Ba2LiAuIn4 (Amm2)

This crystal was built from Sr2PdAuIn4 (Amm2) by replacing Pd by Li, then replacing Sr by Ba.

How was it computed?
Our DFT code relaxed the cell in r2SCAN, with our DFT code's soft PAW datasets, plane waves to 500 eV, Gaussian smearing of 0.1 eV. A copy was also relaxed with the hybrid HSE06 (our DFT code), PBEsol (our DFT code) and the machine-learned potential PET-OMat-S.

Computing times, on virtual CPUs of a shared AMD EPYC server
Method | k-points | One run
r2SCAN (our DFT code) | 5×8×8 | 2.4 min on 1 CPU
r2SCAN (GPAW) | 5×8×8 | not given
PBEsol (our DFT code) | 5×8×8 | 98 s on 1 CPU
r2SCAN+SOC (our DFT code) | 5×8×8 | 3.1 min on 2 CPUs
HLE17 (VASP) | 5×8×8 | not given
HSEsol+SOC (our DFT code) | 4×7×7 | 6.4 min on 16 CPUs
HSE06 (our DFT code) | 4×7×7 | 87 s on 6 CPUs
PET-OMat-S | n/a | under 1 s on 1 CPU
One run is the wall time to compute the 8-atom cell from scratch, at fixed geometry with those k-points, plus any analysis of its bands, orbitals and charges, which differs between methods.

HSE06 tends to make a metal's bands too wide and its moments too large, so a GGA is often nearer to measurement. The density of states is a broadened average over interpolated bands, and can be 20% or more from the value at the Fermi level itself.

Where are the atoms?
The crystal is orthorhombic (Amm2). Its primitive cell in extended XYZ format, in Å:
8
Lattice="8.1467 0 0 0 2.2861 6.2789 0 -2.2861 6.2789" pbc="T T T"
Ba 0 0 0.238
Ba 4.073 0 1.338
Li 0 0 3.728
In 1.55 0 9.16
In 6.597 0 9.16
In 2.512 0 4.912
In 5.634 0 4.912
Au 4.073 0 10.442

What does the calculation predict?
Property | r2SCAN | HSE06 | PBEsol | PET-OMat-S
Formation energy (eV/atom) | −0.542 | −0.486 | −0.457 | −0.460
Volume per atom (Å³) | 29.24 | 29.34 | 27.94 | 29.92
Bulk modulus (GPa) | n/a | n/a | n/a | 33
Density of states at E_F (states/eV per atom) | 0.45 | 0.38 | 0.54 | n/a

It has no band gap in r2SCAN. It has none in HSEsol+SOC or HSE06 either.

What is known of its stability?
At 0 K, PET-OMat-S finds a vibration that is very soft or unstable.